Computed properties of BaHfN2O8 (C2/m)

This crystal was modelled from BaHfP2O8 (C2/m) by replacing P by N.

Structure relaxed by r2SCAN in our DFT code. Also run on that structure: G0W0@HSE06 (VASP). Relaxed separately: PBEsol (our DFT code).

Computing times, on virtual CPUs of a shared AMD EPYC server
Method | k-points | One run
r2SCAN (our DFT code) | 6×6×3 | 56 s on 1 CPU
PBEsol (our DFT code) | 6×6×3 | 39 s on 1 CPU
r2SCAN+D3(BJ) (our DFT code) | 6×6×3 | 30 s on 1 CPU
HSE06 (our DFT code) | 3×3×2 | 34 s on 1 CPU
DD-r2SCANH (our DFT code) | 3×3×2 | 49 s on 1 CPU
G0W0@HSE06 (VASP) | 2×2×1 | not given
QSGW (VASP) | 2×2×1 | not given
G0W0+BSE (VASP) | 4×4×3 | not given
One run is the wall time to compute the 12-atom cell from scratch, at fixed geometry with those k-points, plus any analysis of its bands, orbitals and charges, which differs between methods. One run of DD-r2SCANH (our DFT code) leaves out the run for its permittivity. The time of a method with +BSE in its name includes its semilocal bands and screening, but not the run whose gap it borrows.

The G0W0@HSE06 gap is rough, as its basis and k-mesh aren't fully converged.

The crystal is monoclinic (C2/m). Its primitive cell in extended XYZ format, in Å:
12
Lattice="-0.3047 -2.4975 -3.9675 -0.3047 2.4975 -3.9675 7.8802 0 0.1237" pbc="T T T"
O 4.469 0 -1.88
O 2.801 0 -5.931
O 6.65 0 -2.422
O 0.62 0 -5.39
O 2.084 -1.116 -4.144
O 5.187 1.116 -3.668
O 5.187 -1.116 -3.668
O 2.084 1.116 -4.144
N 5.403 0 -2.86
N 1.868 0 -4.951
Ba 0 0 0
Hf 3.94 0 0.062

Hf has 6 O at 2.01 to 2.09 Å; N has 4 O at 1.32 to 1.39 Å.

Property | Method and value
Band gap (eV) | r2SCAN gives 3.71, G0W0@HSE06 gives 6.21, PBEsol gives 3.19
Formation energy (eV/atom) | r2SCAN gives −1.407, PBEsol gives −1.414
Volume per atom (Å³) | r2SCAN gives 13.00, PBEsol gives 12.89
Long-wavelength refractive index | r2SCAN gives 1.79, PBEsol gives 1.86
Highest TO phonon at Γ (cm⁻¹) | r2SCAN gives 1083, PBEsol gives 1074

In r2SCAN the gap is indirect; the valence edge is mainly O p; the conduction edge is mainly Hf d. QSGW tends to overestimate gaps. The self-consistent QSGW in the program VASP gives a band gap of 7.05 eV. TASK in the program GPAW has no result, as it didn't converge within the allowed steps. Excitons were added by the Bethe-Salpeter equation (G0W0+BSE, in VASP), on r2SCAN bands moved rigidly to the gap of G0W0@HSE06. In tests, such excitons' binding energies lay 10 to 90% above those of published calculations. The ions are held still. In a polar crystal their screening weakens the real binding, at times severalfold if it is well under 1 eV. The equation's k-mesh and limited bands can put its refractive index 5% off, or 10% near the absorption edge. Too narrow a borrowed gap puts the excitons too low by as much, and an index too high. In G0W0+BSE, the lowest direct exciton's binding energy is 1.26 eV, the lowest bright exciton's energy is 5.22 eV and the mean refractive index at 589 nm is 1.79. The binding energy counts from the smallest direct gap, and that exciton is dark or weak.

At 0 K, r2SCAN finds it unstable, with imaginary vibration at the zone centre (down to 76i cm⁻¹).